Relaxed structures: ZrFeCoGa

One point defect at a time was put into ZrFeCoGa: Ga vacancy; Co-on-Zr antisite. The perfect cell has 32 atoms. Its lattice was held, and the atoms relaxed.

ZrFeCoGa (F-43m), relaxed in PBEsol (our DFT code):
{"group": "F-43m", "cell": {"a": 5.959}, "sites": [["Co", "4c", 0.25, 0.25, 0.25], ["Fe", "4d", 0.25, 0.25, 0.75], ["Ga", "4b", 0, 0, 0.5], ["Zr", "4a", 0, 0, 0]]}

ZrFeCoGa (F-43m), relaxed in BEEF-vdW (VASP):
{"group": "F-43m", "cell": {"a": 6.053}, "sites": [["Co", "4c", 0.25, 0.25, 0.25], ["Fe", "4d", 0.25, 0.25, 0.75], ["Ga", "4b", 0, 0, 0.5], ["Zr", "4a", 0, 0, 0]]}

A neutral Ga vacancy in ZrFeCoGa (F-43m), 32-atom cell, relaxed in PBEsol (our DFT code):
{"group": "F-43m", "cell": {"a": 11.917}, "sites": [["Co", "16e", 0.1232, 0.1232, 0.8768], ["Co", "16e", 0.1255, 0.1255, 0.3745], ["Fe", "16e", 0.1235, 0.1235, 0.6235], ["Fe", "16e", 0.1257, 0.1257, 0.1257], ["Ga", "4c", 0.25, 0.25, 0.25], ["Ga", "24f", 0, 0, 0.25], ["Zr", "4a", 0, 0, 0], ["Zr", "4b", 0, 0, 0.5], ["Zr", "24g", 0.0042, 0.25, 0.75]]}

A neutral Ga vacancy in ZrFeCoGa (F-43m), 32-atom cell, relaxed in BEEF-vdW (VASP):
{"group": "F-43m", "cell": {"a": 12.106}, "sites": [["Co", "16e", 0.1233, 0.1233, 0.8767], ["Co", "16e", 0.1255, 0.1255, 0.3745], ["Fe", "16e", 0.1236, 0.1236, 0.6236], ["Fe", "16e", 0.1256, 0.1256, 0.1256], ["Ga", "4c", 0.25, 0.25, 0.25], ["Ga", "24f", 0, 0, 0.25], ["Zr", "4a", 0, 0, 0], ["Zr", "4b", 0, 0, 0.5], ["Zr", "24g", 0.0039, 0.25, 0.75]]}

A neutral Co-on-Zr antisite in ZrFeCoGa (F-43m), 32-atom cell, spin-polarized, relaxed in PBEsol (our DFT code):
{"group": "F-43m", "cell": {"a": 11.917}, "sites": [["Co", "4a", 0, 0, 0], ["Co", "16e", 0.1216, 0.1216, 0.8784], ["Co", "16e", 0.1245, 0.1245, 0.3755], ["Fe", "16e", 0.1166, 0.1166, 0.1166], ["Fe", "16e", 0.1246, 0.1246, 0.6246], ["Ga", "4c", 0.25, 0.25, 0.25], ["Ga", "4d", 0.25, 0.25, 0.75], ["Ga", "24f", 0, 0, 0.2484], ["Zr", "4b", 0, 0, 0.5], ["Zr", "24g", 0.0003, 0.25, 0.25]]}

A neutral Co-on-Zr antisite in ZrFeCoGa (F-43m), 32-atom cell, spin-polarized, relaxed in BEEF-vdW (VASP) (doubtful):
{"group": "F-43m", "cell": {"a": 12.106}, "sites": [["Co", "4a", 0, 0, 0], ["Co", "16e", 0.1218, 0.1218, 0.8782], ["Co", "16e", 0.1244, 0.1244, 0.3756], ["Fe", "16e", 0.1173, 0.1173, 0.1173], ["Fe", "16e", 0.1247, 0.1247, 0.6247], ["Ga", "4c", 0.25, 0.25, 0.25], ["Ga", "4d", 0.25, 0.25, 0.75], ["Ga", "24f", 0, 0, 0.2489], ["Zr", "4b", 0, 0, 0.5], ["Zr", "24g", 0.0002, 0.25, 0.25]]}
